Relaxed structures: KNaLi2Te2

Films of KNaLi2Te2 with (110) faces were cut to different thicknesses. Each has the bulk's composition, and bare surfaces. Indices refer to the conventional cell of the ordered crystal (Pmma). On the tetragonal axes of the simpler crystal in which Na and K aren't told apart, (110) is of the type {100}. The in-plane lattice was held at the bulk's, and all atoms relaxed.

KNaLi2Te2 (Pmma), relaxed in PBEsol (GPAW):
{"group": "Pmma", "cell": {"a": 6.556, "b": 6.587, "c": 7.489}, "sites": [["K", "2f", 0.25, 0.5, 0.3433], ["Li", "4g", 0, 0.2469, 0], ["Na", "2e", 0.25, 0, 0.6607], ["Te", "2e", 0.25, 0, 0.2212], ["Te", "2f", 0.25, 0.5, 0.7964]]}

The (110) surface of KNaLi2Te2 (Pmma), 4.6 Å film, relaxed in PBEsol (GPAW):
12
Lattice="7.4892 0 0 0 9.2936 0 0 0 15.3525" pbc="T T F"
K 4.882 2.233 6.142
Te 1.582 2.362 6.683
Li 0.309 4.737 6.663
Li 0.393 9.268 6.816
Te 1.748 6.988 6.92
Na 4.704 7.109 6.935
Na 2.785 4.564 8.418
Te 5.741 4.685 8.433
Li 7.096 2.405 8.537
Te 5.907 0.018 8.67
Li 7.18 6.937 8.689
K 2.607 0.147 9.21

The (110) surface of KNaLi2Te2 (Pmma), 7.0 Å film, relaxed in PBEsol (GPAW):
18
Lattice="7.4892 0 0 0 9.2936 0 0 0 17.6759" pbc="T T F"
K 4.833 2.372 6.289
Te 1.365 2.337 6.356
Te 1.663 6.9 6.635
Li 0.304 9.216 6.626
Li 0.252 4.687 6.686
Na 4.657 6.985 7.122
K 2.529 0.034 8.838
Te 5.921 0.034 8.838
Li 0.067 2.384 8.756
Na 2.49 4.681 8.838
Te 5.78 4.681 8.838
Li 0.067 6.977 8.92
Na 4.657 2.376 10.554
Te 1.663 2.461 11.041
Li 0.252 4.675 10.99
Li 0.304 0.146 11.05
Te 1.365 7.025 11.32
K 4.833 6.989 11.387

The (110) surface of KNaLi2Te2 (Pmma), 9.3 Å film, relaxed in PBEsol (GPAW):
24
Lattice="7.4892 0 0 0 9.2936 0 0 0 19.9993" pbc="T T F"
K 5.019 2.288 6.249
Te 1.617 2.336 6.519
Li 0.539 9.181 6.645
Li 0.402 4.668 6.709
Te 1.881 6.857 6.761
Na 4.853 6.927 7.003
Te 6.055 9.258 8.605
Na 2.646 4.455 8.75
Te 5.9 4.596 8.735
Li 0.047 2.327 8.783
Li 0.152 6.94 8.883
K 2.677 0.11 8.99
K 4.812 6.939 11.01
Li 7.337 0.109 11.117
Na 4.843 2.594 11.249
Li 7.442 4.722 11.217
Te 1.589 2.453 11.264
Te 1.434 7.084 11.395
Na 2.636 0.123 12.996
Te 5.608 0.193 13.238
Li 7.087 2.381 13.291
Li 6.95 7.162 13.354
Te 5.872 4.714 13.48
K 2.47 4.761 13.75
